Crystal record: Sn2Cd2ZnTe5 (R3m)

Sn2Cd2ZnTe5 was derived from Mg2Cd2ZnTe5 (R3m; itself made from CdTe by substitution) by replacing Mg by Sn.

Structure relaxed by HSE06 in our DFT code. Also run on that structure: the hybrid HISS+SOC (our DFT code). Relaxed separately: r2SCAN (our DFT code).

Computing times, on virtual CPUs of a shared Intel Xeon server
Method | k-points | One run
HSE06 (our DFT code) | 3×3×3 | 5.6 min on 2 CPUs
r2SCAN (our DFT code) | 6×6×6 | 4.1 min on 2 CPUs
MS-PBEl (VASP) | 6×6×6 | not given
r2SCAN+D3(BJ)-ATM (our DFT code) | 6×6×6 | 3 min on 2 CPUs
HISS+SOC (our DFT code) | 4×4×4 | 12 min on 16 CPUs
One run is the wall time to compute the 10-atom cell from scratch, at fixed geometry with those k-points, plus any analysis of its bands, orbitals and charges, which differs between methods. Semilocal runs correct the energies, forces and stresses of HSE06 (our DFT code) for a coarse k-mesh, and a single run's time leaves them out.

A machine-learned potential finds that this structure, once disturbed, distorts and gains at least 71 meV per atom. HISS is a doubly range-separated hybrid on PBE, with exact exchange only at middle range. The HSE06 k-mesh is coarse, which can put its gap about 0.1 eV off.

Property | Method and value
Band gap (eV) | HSE06 gives 1.04, r2SCAN gives 0.72, HISS+SOC gives 0.86
Formation energy (eV/atom) | HSE06 gives −0.332, r2SCAN gives −0.300
Volume per atom (Å³) | HSE06 gives 37.91, r2SCAN gives 37.67
Harmonic-mean electron mass (m_e) | r2SCAN gives 0.679
Harmonic-mean hole mass (m_e) | r2SCAN gives 0.45
Highest TO phonon at Γ (cm⁻¹) | HSE06 gives 162, r2SCAN gives 162

In HSE06 the gap is indirect. PBEsol in our DFT code disagrees on the band gap, giving 0.44 eV.

At 0 K, HSE06 finds a vibration that is very soft or unstable.

Trigonal, R3m (No. 160, hexagonal axes), with a = 4.522 Å, c = 64.215 Å
Sn 3a (0, 0, 0.4042), 3a (0, 0, 0.5980)
Zn 3a (0, 0, 0.8042)
Cd 3a (0, 0, 0.0012), 3a (0, 0, 0.1949)
Te 3a (0, 0, 0.0472), 3a (0, 0, 0.4594), 3a (0, 0, 0.8472), 3a (0, 0, 0.2410), 3a (0, 0, 0.6527)

Zn has 4 Te at 2.71 to 2.76 Å; Cd has 4 Te at 2.77 to 2.96 Å; Sn has 4 Te at 3.02 to 3.54 Å.